Relaxed structures from a DFT study of Ir on Hf's site in HfO2 (Pca21)

They can include metastable forms and reference structures, such as a clean host or a free molecule. Learned potentials proposed many of the starting structures, and made any amorphous part.

A periodic cell (Hf31IrO64, charge +3, atomic moments summing to 1.9 μB), relaxed in r2SCAN:
96
Lattice="10.4923 0 0 5.2462 -10.0601 0 5.2462 0 -10.1175" pbc="T T T"
Hf 15.909 -8.848 -10.067
Hf 13.35 -6.119 -10.079
Hf 10.69 -3.917 -10.106
Hf 18.444 -6.194 -10.05
Hf 8.175 -1.307 -10.014
Ir 10.914 -8.798 -9.943
O 19.967 -9.812 -9.048
O 6.774 -0.083 -8.916
O 14.642 -9.912 -8.823
O 11.909 -5.229 -8.815
O 17.147 -5.191 -8.831
O 9.274 -4.812 -8.836
O 14.538 -4.813 -8.839
O 12.018 -0.12 -8.814
O 6.019 -2.793 -8.35
O 11.255 -2.827 -8.37
O 11.196 -7.883 -8.3
O 16.478 -7.817 -8.311
O 8.618 -7.18 -8.3
O 13.843 -7.207 -8.319
O 13.863 -2.122 -8.3
O 8.642 -2.172 -8.239
Hf 7.692 -3.845 -7.551
Hf 12.956 -3.814 -7.555
Hf 5.091 -1.18 -7.592
Hf 13.083 -8.883 -7.51
Hf 18.184 -8.811 -7.529
Hf 15.566 -6.169 -7.538
Hf 10.298 -6.088 -7.517
Hf 10.423 -1.183 -7.532
O 9.106 -9.849 -6.403
O 6.498 -0.171 -6.378
O 14.375 -9.868 -6.315
O 6.455 -5.192 -6.31
O 11.7 -5.171 -6.289
O 9.083 -4.826 -6.311
O 14.316 -4.831 -6.305
O 11.726 -0.149 -6.271
O 7.151 -7.861 -5.754
O 12.407 -7.866 -5.808
O 9.775 -7.197 -5.799
O 15.021 -7.206 -5.769
O 7.152 -2.847 -5.782
O 12.394 -2.805 -5.803
O 9.802 -2.156 -5.766
O 4.544 -2.14 -5.805
Hf 10.669 -8.885 -5.081
Hf 5.403 -3.816 -5.05
Hf 8.037 -1.167 -5.07
Hf 13.286 -1.148 -5.053
Hf 15.901 -8.882 -5.01
Hf 8.045 -6.192 -5.034
Hf 13.275 -6.19 -5.032
Hf 10.668 -3.816 -4.998
O 14.502 -9.865 -3.828
O 9.259 -9.842 -3.815
O 6.633 -5.224 -3.791
O 11.92 -5.209 -3.766
O 9.281 -4.864 -3.791
O 14.526 -4.827 -3.791
O 6.623 -0.208 -3.813
O 11.896 -0.206 -3.717
O 11.176 -7.863 -3.304
O 3.329 -2.198 -3.3
O 8.579 -2.235 -3.327
O 5.961 -7.871 -3.213
O 8.555 -7.198 -3.239
O 13.852 -7.211 -3.227
O 5.948 -2.863 -3.243
O 11.199 -2.871 -3.211
Hf 7.707 -8.882 -2.553
Hf 5.09 -6.157 -2.604
Hf 12.888 -8.891 -2.549
Hf 10.33 -6.196 -2.525
Hf 7.694 -3.872 -2.543
Hf 12.945 -3.855 -2.513
Hf 5.034 -1.182 -2.545
Hf 10.191 -1.197 -2.528
O 8.756 -0.072 -1.443
O 8.879 -9.974 -1.254
O 9.089 -4.819 -1.261
O 6.088 -9.939 -1.248
O 6.462 -5.313 -1.241
O 11.689 -5.2 -1.237
O 3.843 -5.018 -1.242
O 6.259 -0.154 -1.233
O 7.15 -2.899 -0.756
O 4.533 -2.276 -0.752
O 12.418 -7.864 -0.737
O 9.749 -7.224 -0.748
O 1.907 -2.807 -0.746
O 9.777 -2.178 -0.717
O 7.203 -7.896 -0.617
O 4.591 -7.518 -0.585
Hf 10.66 -3.828 -0.008
Hf 7.972 -1.218 -0.013

A periodic cell (Hf63IrO128, charge -1), relaxed in r2SCAN:
192
Lattice="0 10.0601 10.1175 0 10.0601 -10.1175 -10.4923 10.0601 0" pbc="T T T"
O -1.144 10.263 -8.906
O -3.831 14.896 -8.859
O -6.451 15.275 -8.851
O -9.052 19.891 -8.804
O -1.933 12.951 -8.258
O -7.17 17.949 -8.309
Hf -0.177 8.895 -7.596
Hf -2.77 11.236 -7.599
Hf -5.415 13.914 -7.582
Hf -8.047 16.266 -7.574
O -1.411 10.247 -6.336
O -4.048 14.904 -6.322
O -6.669 15.27 -6.32
O -9.28 19.918 -6.306
O -0.707 7.883 -5.761
O -3.321 12.225 -5.771
O -5.947 12.913 -5.772
O -8.577 17.254 -5.766
O -3.347 17.27 -5.792
O -5.964 17.945 -5.782
O -0.708 12.948 -5.709
O -8.549 22.279 -5.715
Hf -2.444 8.883 -5.056
Hf -5.068 11.23 -5.058
Hf -5.08 16.269 -5.052
Hf -7.71 18.945 -5.053
Hf -10.317 21.302 -5.061
Hf -7.7 13.91 -5.043
Hf -2.459 13.909 -5.037
Hf -10.327 16.254 -5.034
O -1.199 5.197 -3.77
O -3.829 9.867 -3.794
O -6.449 10.242 -3.798
O -1.21 10.248 -3.803
O -9.065 14.904 -3.787
O -3.834 14.908 -3.79
O -6.451 15.274 -3.792
O -1.205 15.263 -3.781
O -9.087 19.93 -3.787
O -3.839 19.92 -3.796
O -6.464 20.31 -3.794
O -9.077 24.967 -3.777
O -1.91 17.903 -3.31
O -1.921 7.879 -3.244
O -4.541 12.232 -3.248
O -7.161 12.913 -3.238
O -1.934 12.918 -3.22
O -9.792 17.262 -3.238
O -4.552 17.264 -3.245
O -7.178 17.946 -3.25
O -9.803 22.286 -3.231
O -7.176 22.984 -3.23
Hf -0.163 3.79 -2.467
Hf -2.786 6.183 -2.514
Hf -5.417 8.879 -2.528
Hf -0.179 8.886 -2.527
Hf -8.07 11.224 -2.521
Hf -2.801 11.229 -2.523
Hf -5.42 13.913 -2.522
Hf -0.179 13.911 -2.516
Hf -8.048 16.262 -2.525
Hf -2.794 16.268 -2.526
Hf -5.436 18.947 -2.52
Hf -8.056 21.293 -2.523
O -1.617 20.103 -1.409
O -4.05 9.873 -1.265
O -6.664 10.239 -1.273
O -1.427 10.239 -1.27
O -9.273 14.915 -1.257
O -4.04 14.898 -1.26
O -6.655 15.287 -1.266
O -1.425 15.268 -1.258
O -9.309 19.933 -1.26
O -4.14 19.954 -1.254
O -6.71 20.302 -1.259
O -9.29 24.962 -1.255
O -1.411 5.183 -1.245
O -0.642 2.822 -0.67
O -3.328 7.199 -0.72
O -5.953 7.882 -0.719
O -0.714 7.875 -0.72
O -3.328 12.226 -0.712
O -8.499 12.261 -0.728
O -5.934 12.932 -0.709
O -0.71 12.915 -0.707
O -8.584 17.263 -0.714
O -3.341 17.27 -0.735
O -5.969 17.939 -0.713
O -0.71 17.908 -0.71
O -8.581 22.297 -0.712
O -3.329 22.278 -0.709
O -5.957 22.978 -0.72
O -8.574 27.328 -0.714
Hf -2.402 3.797 0.024
Hf -5.068 6.189 -0.001
Hf -7.695 8.892 -0.008
Hf -2.457 8.883 0.004
Hf -5.08 11.24 0.006
Hf -7.689 13.946 0.01
Hf -2.456 13.914 0.007
Hf -10.324 16.257 0.008
Hf -5.07 16.267 -0.001
Hf -7.708 18.939 0.008
Hf -2.452 18.951 0.006
Hf -10.324 21.295 0.005
Hf -5.091 21.3 0.015
Hf -7.7 23.979 0.007
Hf -10.322 26.322 0.015
Ir -10.025 11.309 0.262
O -1.214 5.24 1.281
O -3.833 9.875 1.262
O -6.451 10.25 1.259
O -1.21 10.246 1.253
O -9.086 14.89 1.283
O -3.829 14.908 1.268
O -6.453 15.287 1.272
O -1.21 15.277 1.275
O -9.077 19.936 1.263
O -3.815 19.94 1.269
O -6.45 20.296 1.268
O -9.071 24.956 1.277
O -4.545 7.203 1.804
O -1.924 7.889 1.807
O -4.548 12.239 1.815
O -7.178 12.926 1.817
O -1.922 12.915 1.815
O -9.784 17.265 1.81
O -4.532 17.27 1.806
O -7.165 17.946 1.824
O -1.913 17.956 1.839
O -9.789 22.291 1.816
O -4.537 22.291 1.823
O -7.157 22.967 1.803
O -9.788 27.316 1.822
O -9.848 12.223 2.084
Hf -2.807 6.201 2.526
Hf -5.424 8.885 2.529
Hf -0.178 8.886 2.525
Hf -2.802 11.234 2.534
Hf -5.421 13.921 2.541
Hf -0.174 13.912 2.54
Hf -8.05 16.27 2.549
Hf -2.793 16.265 2.545
Hf -5.411 18.946 2.539
Hf -8.041 21.294 2.533
Hf -0.201 3.906 2.583
Hf -8.035 11.249 2.562
O -1.436 5.23 3.815
O -4.048 9.878 3.789
O -6.663 10.246 3.794
O -1.419 10.242 3.771
O -9.292 14.921 3.823
O -4.044 14.904 3.796
O -6.667 15.278 3.799
O -1.421 15.271 3.808
O -9.283 19.929 3.786
O -4.031 19.929 3.792
O -6.658 20.308 3.791
O -9.295 24.959 3.803
O -0.706 7.886 4.317
O -3.33 12.231 4.345
O -5.955 12.917 4.34
O -0.709 12.907 4.335
O -3.331 17.262 4.344
O -5.947 17.944 4.343
O -8.568 22.293 4.327
O -8.575 17.269 4.353
Hf -2.448 8.882 5.058
Hf -5.079 11.233 5.066
Hf -7.697 13.923 5.085
Hf -2.441 13.905 5.083
Hf -10.331 16.29 5.1
Hf -5.07 16.264 5.07
Hf -7.693 18.953 5.066
Hf -10.32 21.284 5.052
O -1.204 10.248 6.283
O -3.825 14.902 6.322
O -6.45 15.276 6.326
O -9.077 19.925 6.316
O -9.773 22.295 6.832
O -4.564 12.238 6.859
O -1.919 12.904 6.884
O -9.791 17.268 6.889
O -4.536 17.255 6.875
O -7.161 17.943 6.869
Hf -0.203 8.922 7.631
Hf -2.813 11.216 7.598
Hf -5.418 13.917 7.595
Hf -8.051 16.273 7.603
O -4.04 14.897 8.846
O -9.322 19.969 8.846
O -6.665 15.277 8.857

A periodic cell (Hf63IrO128, charge +1, atomic moments summing to 1.9 μB), relaxed in r2SCAN:
192
Lattice="0 10.0601 10.1175 0 10.0601 -10.1175 -10.4923 10.0601 0" pbc="T T T"
O -1.106 10.284 -8.969
O -3.832 14.897 -8.853
O -6.453 15.276 -8.844
O -1.917 12.941 -8.275
O -7.162 17.956 -8.305
Hf -0.176 8.895 -7.6
Hf -2.789 11.254 -7.584
Hf -5.428 13.913 -7.569
Hf -8.041 16.255 -7.575
O -1.409 10.246 -6.364
O -4.044 14.901 -6.321
O -6.67 15.268 -6.316
O -9.261 19.925 -6.342
O -0.7 7.895 -5.792
O -3.332 12.225 -5.778
O -5.955 12.912 -5.767
O -0.709 12.921 -5.752
O -8.577 17.254 -5.773
O -3.344 17.268 -5.792
O -5.957 17.936 -5.78
O -8.564 22.293 -5.756
Hf -2.449 8.887 -5.065
Hf -5.074 11.227 -5.053
Hf -10.326 16.274 -5.061
Hf -10.317 21.288 -5.062
Hf -7.698 13.903 -5.048
Hf -2.458 13.904 -5.038
Hf -5.078 16.26 -5.047
Hf -7.699 18.933 -5.047
O -1.194 5.213 -3.785
O -3.836 9.859 -3.795
O -6.457 10.248 -3.787
O -1.213 10.238 -3.817
O -9.091 14.887 -3.787
O -3.836 14.896 -3.79
O -6.462 15.263 -3.791
O -1.207 15.251 -3.789
O -9.087 19.921 -3.801
O -3.834 19.913 -3.794
O -6.46 20.298 -3.786
O -9.073 24.957 -3.782
O -1.918 7.865 -3.265
O -7.175 17.932 -3.25
O -1.909 17.897 -3.312
O -4.545 12.225 -3.246
O -7.175 12.91 -3.227
O -1.928 12.904 -3.236
O -9.786 17.248 -3.244
O -4.55 17.253 -3.246
O -9.797 22.278 -3.249
O -7.169 22.973 -3.242
Hf -0.141 3.853 -2.577
Hf -2.782 6.186 -2.506
Hf -5.413 8.875 -2.531
Hf -0.184 8.873 -2.536
Hf -8.043 11.211 -2.543
Hf -2.802 11.224 -2.523
Hf -5.419 13.906 -2.524
Hf -0.174 13.9 -2.519
Hf -8.039 16.261 -2.529
Hf -2.796 16.253 -2.53
Hf -5.429 18.94 -2.516
Hf -8.05 21.285 -2.524
O -1.623 20.097 -1.415
O -4.056 9.866 -1.259
O -6.696 10.213 -1.262
O -1.427 10.219 -1.277
O -4.043 14.887 -1.259
O -6.651 15.285 -1.263
O -1.424 15.259 -1.262
O -9.307 19.913 -1.264
O -4.137 19.955 -1.253
O -6.71 20.293 -1.255
O -9.288 24.964 -1.258
O -1.403 5.062 -1.248
O -9.28 14.837 -1.243
O -3.317 7.173 -0.711
O -0.725 7.829 -0.747
O -5.939 7.877 -0.711
O -3.331 12.224 -0.714
O -5.966 12.906 -0.716
O -0.712 12.903 -0.714
O -8.579 17.228 -0.717
O -3.341 17.266 -0.746
O -5.97 17.932 -0.715
O -0.717 17.904 -0.721
O -8.582 22.294 -0.722
O -3.302 22.286 -0.713
O -5.952 22.974 -0.719
O -8.58 27.355 -0.741
O -0.616 2.61 -0.628
O -8.505 12.197 -0.631
Hf -5.076 6.184 0.003
Hf -7.651 8.844 0.02
Hf -2.451 8.871 0.003
Hf -5.068 11.234 0.016
Hf -2.454 13.91 0.008
Hf -7.654 13.969 0.034
Hf -10.315 16.247 0.015
Hf -5.059 16.269 -0.004
Hf -7.705 18.928 0.01
Hf -2.47 18.941 -0.01
Hf -10.317 21.287 0.003
Hf -5.095 21.292 0.014
Hf -7.701 23.971 0.007
Hf -10.323 26.319 0.001
Hf -2.496 3.83 0.06
Ir -10.073 11.317 0.182
O -9.025 9.952 1.245
O -1.201 10.236 1.247
O -1.213 5.222 1.273
O -3.816 9.87 1.265
O -6.423 10.242 1.285
O -9.079 14.888 1.287
O -3.822 14.912 1.272
O -6.446 15.278 1.267
O -1.201 15.288 1.273
O -9.07 19.93 1.269
O -3.796 19.957 1.27
O -6.441 20.291 1.269
O -9.072 24.965 1.273
O -4.541 7.198 1.804
O -1.915 7.884 1.807
O -4.533 12.239 1.81
O -7.155 12.929 1.827
O -1.911 12.918 1.816
O -9.781 17.258 1.799
O -4.52 17.277 1.795
O -7.158 17.939 1.825
O -1.904 17.979 1.83
O -9.784 22.289 1.815
O -4.53 22.31 1.81
O -7.159 22.965 1.808
O -9.758 27.358 1.791
O -9.807 12.221 1.949
Hf -2.803 6.216 2.543
Hf -5.39 8.878 2.546
Hf -0.168 8.884 2.528
Hf -2.787 11.232 2.532
Hf -0.168 13.911 2.54
Hf -2.784 16.274 2.541
Hf -5.409 18.942 2.542
Hf -8.038 21.288 2.539
Hf -0.197 3.907 2.585
Hf -7.962 11.256 2.604
Hf -5.398 13.922 2.55
Hf -8.044 16.273 2.558
O -1.427 5.217 3.805
O -4.03 9.877 3.793
O -6.64 10.238 3.815
O -1.405 10.246 3.77
O -9.292 14.917 3.82
O -4.031 14.905 3.804
O -6.656 15.276 3.798
O -1.415 15.274 3.803
O -9.28 19.924 3.802
O -4.034 19.933 3.795
O -6.656 20.303 3.798
O -9.287 24.965 3.799
O -0.707 7.878 4.315
O -3.323 12.231 4.347
O -5.956 12.902 4.334
O -3.329 17.267 4.337
O -5.944 17.943 4.348
O -8.569 22.286 4.34
O -0.698 12.915 4.354
O -8.575 17.264 4.351
Hf -2.443 8.885 5.05
Hf -5.066 11.228 5.077
Hf -7.691 13.927 5.081
Hf -2.445 13.908 5.074
Hf -10.329 16.284 5.101
Hf -5.062 16.264 5.077
Hf -7.693 18.943 5.068
Hf -10.318 21.283 5.06
O -1.204 10.242 6.281
O -3.814 14.899 6.336
O -6.447 15.269 6.325
O -9.071 19.909 6.35
O -4.551 12.237 6.86
O -1.889 12.904 6.897
O -4.527 17.246 6.889
O -9.79 17.257 6.882
O -7.148 17.934 6.866
O -9.764 22.29 6.866
Hf -0.234 8.889 7.613
Hf -2.811 11.214 7.586
Hf -5.422 13.908 7.597
Hf -8.05 16.264 7.591
O -4.046 14.89 8.863
O -6.669 15.278 8.858
O -9.411 20.052 8.87

A periodic cell (Hf63IrO128, charge +3, atomic moments summing to 1.8 μB), relaxed in r2SCAN:
192
Lattice="0 10.0601 10.1175 0 10.0601 -10.1175 -10.4923 10.0601 0" pbc="T T T"
O -1.114 10.285 -8.913
O -9.094 19.969 -8.914
O -3.84 14.907 -8.832
O -6.455 15.278 -8.84
O -1.913 12.931 -8.274
O -7.167 17.956 -8.295
Hf -0.164 8.848 -7.551
Hf -5.43 13.916 -7.561
Hf -8.037 16.244 -7.576
Hf -2.818 11.271 -7.537
O -1.418 10.232 -6.359
O -9.265 19.933 -6.36
O -4.037 14.904 -6.309
O -6.661 15.275 -6.313
O -8.602 22.315 -5.859
O -0.7 7.885 -5.78
O -3.344 12.236 -5.763
O -5.961 12.911 -5.767
O -0.713 12.895 -5.804
O -8.576 17.265 -5.78
O -3.325 17.265 -5.766
O -5.942 17.94 -5.77
Hf -7.693 13.91 -5.057
Hf -10.311 16.268 -5.058
Hf -10.315 21.285 -5.056
Hf -2.459 8.886 -5.049
Hf -5.084 11.228 -5.039
Hf -2.45 13.914 -5.038
Hf -5.071 16.258 -5.036
Hf -7.681 18.928 -5.039
O -1.192 5.227 -3.792
O -3.834 9.863 -3.784
O -6.46 10.249 -3.781
O -1.205 10.238 -3.809
O -9.083 14.893 -3.788
O -3.831 14.889 -3.78
O -6.455 15.265 -3.783
O -1.207 15.269 -3.792
O -9.07 19.928 -3.809
O -3.822 19.936 -3.786
O -6.439 20.294 -3.786
O -9.067 24.952 -3.792
O -1.911 7.87 -3.253
O -9.767 22.291 -3.274
O -7.143 22.953 -3.26
O -4.545 12.225 -3.234
O -7.17 12.913 -3.239
O -1.91 12.903 -3.25
O -9.77 17.252 -3.24
O -4.527 17.256 -3.236
O -7.146 17.935 -3.24
O -1.916 17.949 -3.22
Hf -0.127 3.891 -2.595
Hf -8.008 11.233 -2.551
Hf -2.78 6.192 -2.5
Hf -5.408 8.873 -2.527
Hf -0.171 8.877 -2.526
Hf -2.795 11.227 -2.514
Hf -5.414 13.91 -2.513
Hf -0.164 13.899 -2.519
Hf -2.796 16.242 -2.514
Hf -8.025 16.268 -2.517
Hf -5.397 18.943 -2.514
Hf -8.03 21.278 -2.519
O -1.395 5.066 -1.251
O -4.047 9.862 -1.252
O -6.699 10.209 -1.258
O -1.413 10.225 -1.264
O -4.04 14.895 -1.252
O -6.654 15.273 -1.253
O -1.409 15.269 -1.257
O -9.273 19.911 -1.26
O -3.97 19.927 -1.259
O -6.632 20.302 -1.256
O -9.279 24.965 -1.261
O -9.277 14.829 -1.24
O -8.592 27.362 -0.754
O -3.306 7.172 -0.696
O -0.714 7.838 -0.736
O -5.933 7.87 -0.709
O -8.631 12.156 -0.667
O -3.344 12.234 -0.713
O -6.02 12.873 -0.728
O -0.704 12.901 -0.717
O -8.562 17.227 -0.701
O -3.318 17.253 -0.704
O -5.937 17.945 -0.713
O -0.711 17.951 -0.724
O -8.567 22.286 -0.724
O -3.274 22.302 -0.717
O -5.927 22.963 -0.706
O -0.657 2.658 -0.578
Hf -5.07 6.187 0.013
Hf -7.629 8.824 0.028
Hf -2.443 8.877 0.016
Ir -10.254 11.194 0.043
Hf -5.064 11.228 0.017
Hf -7.676 13.947 0.033
Hf -2.444 13.908 0.017
Hf -10.306 16.255 0.019
Hf -5.068 16.262 0.017
Hf -7.682 18.936 0.015
Hf -2.447 18.921 0.013
Hf -10.308 21.284 0.014
Hf -5.056 21.277 0.02
Hf -7.692 23.959 0.015
Hf -10.32 26.308 -0.001
Hf -2.513 3.876 0.071
O -1.218 5.222 1.272
O -3.819 9.871 1.275
O -6.439 10.234 1.282
O -1.193 10.237 1.272
O -9.093 14.872 1.29
O -3.829 14.901 1.277
O -6.463 15.252 1.264
O -1.203 15.289 1.272
O -9.058 19.925 1.284
O -3.775 19.956 1.279
O -6.423 20.294 1.272
O -9.076 24.966 1.262
O -9.822 12.182 1.657
O -4.54 7.2 1.819
O -1.909 7.891 1.829
O -4.544 12.231 1.815
O -7.192 12.897 1.81
O -1.912 12.918 1.822
O -9.787 17.252 1.813
O -4.528 17.267 1.811
O -7.152 17.934 1.819
O -1.912 17.987 1.816
O -9.78 22.289 1.82
O -4.531 22.313 1.805
O -7.163 22.972 1.824
O -9.768 27.336 1.796
Hf -2.783 11.233 2.542
Hf -0.169 13.909 2.538
Hf -2.794 16.264 2.54
Hf -0.201 3.906 2.561
Hf -2.802 6.229 2.557
Hf -5.388 8.879 2.555
Hf -0.161 8.885 2.554
Hf -7.972 11.203 2.563
Hf -5.408 13.911 2.552
Hf -8.042 16.266 2.552
Hf -5.409 18.937 2.555
Hf -8.038 21.29 2.554
O -1.404 5.206 3.789
O -4.028 9.874 3.806
O -6.647 10.242 3.809
O -1.409 10.251 3.811
O -9.292 14.905 3.805
O -4.033 14.902 3.802
O -6.661 15.265 3.798
O -1.413 15.275 3.8
O -9.285 19.928 3.835
O -4.046 19.943 3.808
O -6.664 20.295 3.805
O -9.278 24.962 3.795
O -5.957 12.897 4.334
O -8.574 17.259 4.343
O -3.327 17.265 4.338
O -0.707 7.883 4.361
O -3.321 12.236 4.353
O -0.694 12.918 4.363
O -5.95 17.94 4.354
O -8.576 22.282 4.365
Hf -2.449 8.892 5.069
Hf -5.06 11.232 5.08
Hf -7.693 13.91 5.065
Hf -2.445 13.918 5.067
Hf -10.315 16.26 5.073
Hf -5.065 16.262 5.08
Hf -7.691 18.931 5.076
Hf -10.322 21.297 5.086
O -3.812 14.895 6.341
O -6.445 15.263 6.328
O -1.21 10.237 6.357
O -9.068 19.9 6.396
O -4.505 12.235 6.884
O -1.866 12.916 6.899
O -9.779 17.246 6.867
O -4.52 17.247 6.89
O -7.144 17.928 6.872
O -9.764 22.29 6.895
Hf -0.192 8.83 7.578
Hf -2.791 11.258 7.582
Hf -5.417 13.912 7.602
Hf -8.028 16.244 7.586
O -1.304 10.318 8.909
O -4.041 14.889 8.876
O -6.661 15.267 8.862
O -9.36 19.996 8.915

A periodic cell (Hf63IrO128, charge -3), relaxed in r2SCAN:
192
Lattice="0 10.0601 10.1175 0 10.0601 -10.1175 -10.4923 10.0601 0" pbc="T T T"
O -1.35 10.186 -8.798
O -3.856 14.909 -8.841
O -6.454 15.263 -8.85
O -9 19.814 -8.741
O -1.952 12.956 -8.254
O -7.119 17.891 -8.278
Hf -0.154 8.966 -7.649
Hf -2.763 11.204 -7.63
Hf -5.438 13.899 -7.571
Hf -8.056 16.253 -7.563
O -1.391 10.284 -6.301
O -4.062 14.906 -6.318
O -6.706 15.235 -6.302
O -9.284 19.918 -6.274
O -0.706 7.9 -5.775
O -3.319 12.232 -5.764
O -5.959 12.896 -5.773
O -8.57 17.266 -5.772
O -3.337 17.268 -5.778
O -5.953 17.942 -5.764
O -0.699 12.98 -5.665
O -8.497 22.24 -5.6
Hf -2.422 8.89 -5.071
Hf -5.056 11.229 -5.07
Hf -7.71 18.961 -5.063
Hf -10.304 21.32 -5.065
Hf -7.768 13.843 -4.994
Hf -2.462 13.916 -5.042
Hf -10.321 16.282 -5.042
Hf -5.093 16.254 -5.047
O -1.183 5.189 -3.799
O -3.82 9.871 -3.804
O -6.443 10.223 -3.831
O -1.204 10.261 -3.791
O -3.822 14.919 -3.786
O -9.014 15.02 -3.807
O -6.427 15.269 -3.778
O -1.205 15.297 -3.78
O -9.081 19.937 -3.779
O -3.836 19.933 -3.809
O -6.455 20.325 -3.801
O -9.075 24.978 -3.775
O -1.915 7.887 -3.252
O -4.529 12.23 -3.257
O -1.913 17.954 -3.275
O -7.106 12.897 -3.24
O -1.939 12.939 -3.213
O -9.789 17.297 -3.237
O -4.545 17.272 -3.245
O -7.167 17.963 -3.25
O -9.809 22.29 -3.196
O -7.165 23.006 -3.209
Hf -0.16 3.756 -2.496
Hf -2.784 6.203 -2.528
Hf -5.421 8.897 -2.533
Hf -0.172 8.901 -2.529
Hf -8.092 11.239 -2.515
Hf -2.794 11.233 -2.536
Hf -5.407 13.912 -2.523
Hf -0.182 13.929 -2.52
Hf -8.028 16.282 -2.52
Hf -2.79 16.29 -2.522
Hf -5.422 18.958 -2.534
Hf -8.049 21.308 -2.537
O -1.421 5.265 -1.263
O -4.022 9.865 -1.275
O -6.611 10.292 -1.282
O -1.419 10.253 -1.271
O -9.28 14.908 -1.282
O -4.035 14.904 -1.263
O -6.654 15.284 -1.26
O -1.424 15.282 -1.265
O -9.288 19.935 -1.275
O -4.086 19.951 -1.28
O -1.551 20.229 -1.307
O -6.683 20.306 -1.28
O -9.296 24.954 -1.256
Ir -10.31 11.292 -0.986
O -8.54 12.277 -0.767
O -0.747 2.985 -0.693
O -3.33 7.207 -0.722
O -5.942 7.887 -0.735
O -0.702 7.899 -0.707
O -3.332 12.231 -0.727
O -5.936 12.939 -0.697
O -0.713 12.92 -0.721
O -8.588 17.26 -0.708
O -3.343 17.261 -0.719
O -5.963 17.941 -0.727
O -0.702 17.942 -0.72
O -8.57 22.289 -0.713
O -3.331 22.301 -0.727
O -5.95 22.981 -0.733
O -8.532 27.254 -0.652
Hf -2.452 3.864 0.028
Hf -5.08 6.209 0.01
Hf -7.689 8.899 0.04
Hf -2.452 8.886 -0.002
Hf -5.078 11.23 -0.011
Hf -7.698 13.924 0.014
Hf -2.456 13.919 -0.009
Hf -10.342 16.241 -0.012
Hf -5.073 16.263 0
Hf -7.705 18.938 -0.014
Hf -10.328 21.295 -0.018
Hf -5.081 21.299 -0.007
Hf -7.696 23.983 -0.005
Hf -10.314 26.346 0.027
Hf -2.449 18.95 0.057
O -6.422 10.22 1.249
O -1.207 10.245 1.244
O -9.097 19.908 1.231
O -3.904 19.905 1.249
O -6.474 20.295 1.236
O -1.236 5.248 1.265
O -3.82 9.879 1.255
O -9.096 14.884 1.265
O -3.841 14.893 1.26
O -6.465 15.284 1.269
O -1.21 15.25 1.257
O -9.072 24.937 1.279
O -4.526 7.212 1.801
O -1.927 7.889 1.81
O -4.549 12.23 1.819
O -7.165 12.906 1.802
O -1.931 12.905 1.779
O -9.796 17.246 1.812
O -4.553 17.251 1.816
O -7.176 17.941 1.806
O -1.902 17.879 1.801
O -9.798 22.281 1.767
O -4.545 22.283 1.803
O -7.147 22.953 1.763
O -9.8 27.3 1.832
O -9.781 12.222 2.231
Hf -2.801 6.197 2.536
Hf -5.422 8.879 2.538
Hf -0.181 8.874 2.508
Hf -8.104 11.217 2.526
Hf -2.799 11.237 2.524
Hf -5.438 13.907 2.532
Hf -0.172 13.907 2.515
Hf -2.798 16.249 2.533
Hf -8.059 16.254 2.535
Hf -5.428 18.945 2.518
Hf -8.037 21.274 2.467
Hf -0.194 3.833 2.568
O -9.275 19.916 3.75
O -1.435 5.233 3.814
O -4.04 9.874 3.786
O -6.656 10.239 3.786
O -1.422 10.226 3.752
O -9.283 14.906 3.816
O -4.051 14.896 3.796
O -6.667 15.281 3.792
O -1.431 15.275 3.788
O -4.019 19.92 3.775
O -6.657 20.299 3.761
O -9.334 24.955 3.81
O -8.558 22.295 4.172
O -0.702 7.886 4.327
O -3.335 12.23 4.335
O -5.944 12.93 4.347
O -0.754 12.885 4.254
O -8.572 17.267 4.339
O -3.328 17.262 4.341
O -5.953 17.946 4.336
Hf -5.081 11.233 5.044
Hf -10.297 21.303 4.99
Hf -2.444 8.888 5.051
Hf -7.695 13.923 5.086
Hf -2.441 13.918 5.052
Hf -10.318 16.278 5.083
Hf -5.071 16.27 5.062
Hf -7.696 18.958 5.054
O -1.211 10.288 6.269
O -3.818 14.907 6.321
O -6.443 15.286 6.325
O -9.099 19.989 6.27
O -9.584 22.562 6.464
O -1.905 12.909 6.838
O -4.548 12.244 6.854
O -9.777 17.294 6.876
O -4.542 17.267 6.866
O -7.167 17.952 6.862
Hf -0.181 8.957 7.616
Hf -2.802 11.241 7.571
Hf -5.414 13.927 7.593
Hf -8.054 16.292 7.618
O -9.1 19.69 8.816
O -4.042 14.914 8.853
O -6.655 15.278 8.851
